Crystal record: Ba2NiFe2O6 (Cmce)

The starting structure is that of Tl2Ba2CuO6 (Cmce), with Cu replaced by Ni, and Tl replaced by Fe.

VASP relaxed the atoms and the lattice in PBE+U, with PBE PAW potentials (O, Fe_pv, Ni_pv, Ba_sv_GW), a 520 eV cutoff, Gaussian smearing of 0.05 eV, U = 5.3 eV on Fe d, U = 6.2 eV on Ni d and 4×4×4 k-points along the computed cell's own vectors. r2SCAN was run once at that geometry, with no U, from the same starting spins. The spins are collinear and spin–orbit coupling is left out, so no moment has an orbital part. An atom's moment is the part within a sphere round it, so the atoms' moments needn't add up to the cell's. In a test, such moments on V to Ni lay typically 0.2 to 0.4 μB from measured ordered moments. In a test, a search of spin orders like the one below ended with antiparallel spins for three in four known antiferromagnets, and with parallel ones for seven in eight ferromagnets.

Computing times, on virtual CPUs of a shared Intel Xeon server
Method | k-points | Work | Runs | Total CPU time
PBE+U (VASP) | 4×4×4 | 1 cell of 22 atoms, relaxed | 21 | 82 h
r2SCAN (VASP) | 4×4×4 | 1 cell of 22 atoms, fixed geometry | 1 | 3 h
A total includes any relaxation, mostly from another method's geometry, and further runs for band edges, spin states, other properties or references, whose cells and meshes can differ.

A machine-learned potential finds that the relaxed structure, once disturbed, distorts and gains about 76 meV per atom or more. In a metal, r2SCAN tends to overstate moments. The PBE+U formation energy is against the pure elements, each relaxed by the same method but with no U on Fe or Ni. It includes the fitted corrections of Wang et al. (2021) that the Materials Project uses: −0.687 eV for each O, −2.256 eV for each Fe and −2.541 eV for each Ni. In a test on known compounds, such values lay typically 0.05 eV per atom from measured enthalpies, and over 0.18 in one case of ten. It doesn't show whether the crystal is stable against other compounds.

The crystal is orthorhombic (Cmce). Its 22-atom cell in extended XYZ format, in Å:
22
Lattice="5.472 0 0 0 0 5.8855 2.736 -10.54 0" pbc="T T T"
O 2.736 -5.917 3.574
O 5.472 -4.623 2.312
O 2.736 -4.623 0.631
O 5.472 -5.917 5.254
O 2.736 -2.642 2.995
O 5.472 -7.898 2.891
O 2.736 -7.898 0.052
O 5.472 -2.642 5.834
O 4.104 -0.022 1.471
O 6.84 -10.518 4.414
O 1.368 -0.022 1.471
O 4.104 -10.518 4.414
Fe 2.736 -4.372 2.507
Fe 5.472 -6.168 3.378
Fe 2.736 -6.168 5.45
Fe 5.472 -4.372 0.435
Ni 2.736 0 2.943
Ni 0 0 0
Ba 5.472 -1.821 2.986
Ba 2.736 -8.719 2.899
Ba 5.472 -8.719 0.044
Ba 2.736 -1.821 5.842

Spin moments in μB, in the same order of atoms:
PBE+U: 0.05 0.05 −0.05 −0.05 0.23 0.23 −0.23 −0.23 0.00 0.00 0.00 0.00 4.09 4.09 −4.09 −4.09 −1.71 1.71 0.00 0.00 0.00 0.00
r2SCAN: 0.06 0.06 −0.06 −0.06 0.27 0.27 −0.27 −0.27 0.00 0.00 0.00 0.00 3.84 3.84 −3.84 −3.84 −1.44 1.44 0.00 0.00 0.00 0.00

Property | Method and value
Net spin moment of the 22-atom cell | PBE+U gives 0.00 μB, r2SCAN gives 0.00 μB
Formation energy | PBE+U gives −1.979 eV/atom
Volume | PBE+U gives 15.43 Å³ per atom

In PBE+U the state given has antiparallel spins that cancel, and no gap or one of under 0.1 eV. Its spins started with sizes of 5 μB on Fe and 3 μB on Ni. The crystal was first relaxed from a start with parallel spins, and two other patterns of signs were then tried at that geometry. The lower lay 46 meV per atom of Fe or Ni below the first state, so it was relaxed in its turn and is the one given. The first had parallel spins, with a net moment of 23.12 μB for this cell. An order that wasn't tried may lie lower. The same was done from low starting moments on Ni, which ended 50 meV per atom higher, with no moment on Ni. The relaxation kept the symmetry of the atoms and their starting spins. Any distortions of under 0.02 Å were then averaged out.